Orthorhombic ScTaN2O from first principles

ScTaN2O was built from AlNbN2O (Cm; itself made from Si2N2O by substitution) by replacing Al by Sc, then replacing Nb by Ta.

How was it computed?
We optimised the atoms and lattice with plane-wave r2SCAN in VASP, keeping the symmetry. We then ran the hybrid HSEsol (VASP) on the result. For comparison we relaxed it with PBE (VASP).

Computing times, on virtual CPUs of a shared server
Method | k-points | One run
r2SCAN (VASP) | 5×5×4 | not given
r2SCAN (GPAW) | 5×5×4 | 40 min on 8 CPUs
PBE (VASP) | 5×5×4 | not given
r2SCAN+rVV10 (VASP) | 5×5×4 | not given
HSEsol (VASP) | 3×3×2 | not given
One run is the wall time to compute the 10-atom cell from scratch, at fixed geometry with those k-points, plus any analysis of its bands, orbitals and charges, which differs between methods.

Where are the atoms?
The crystal is orthorhombic (Cmmm). Its primitive cell in POSCAR format:
ScTaN2O
1.0
-5.2737 0 2.7555
5.2737 0 2.7555
0 5.6365 0
N O Sc Ta
4 2 2 2
Direct
0.75 0.25 0.5655
0.25 0.75 0.0316
0.75 0.25 0.0316
0.25 0.75 0.5655
0.75 0.75 0.2985
0.25 0.25 0.7985
0.5729 0.9271 0.2985
0.9271 0.5729 0.2985
0.4326 0.0674 0.7985
0.0674 0.4326 0.7985

Sc has 4 N at 2.18 and 1 O at 1.87 Å; Ta has 4 N at 2.03 and 1 O at 1.93 Å.

What is known of its stability?
At 0 K, PBE finds no imaginary vibration at the zone centre, though the machine-learned potential MACE-MPA-0+D3(BJ) finds it unstable, with imaginary vibration at the zone centre (down to 92i cm⁻¹).

What does the calculation predict?
Property | Method and value
Band gap (eV) | r2SCAN gives 1.85, HSEsol gives 2.45, PBE gives 1.46
Formation energy (eV/atom) | r2SCAN gives −2.134, PBE gives −1.904
Volume per atom (Å³) | r2SCAN gives 16.38, PBE gives 16.58
Bulk modulus (GPa) | PBE gives 150
Harmonic-mean electron mass (m_e) | r2SCAN gives 0.433
Shear modulus (GPa) | PBE gives 38

In r2SCAN the gap is indirect; the valence edge is mainly N p; the conduction edge is mainly Ta d and Sc d.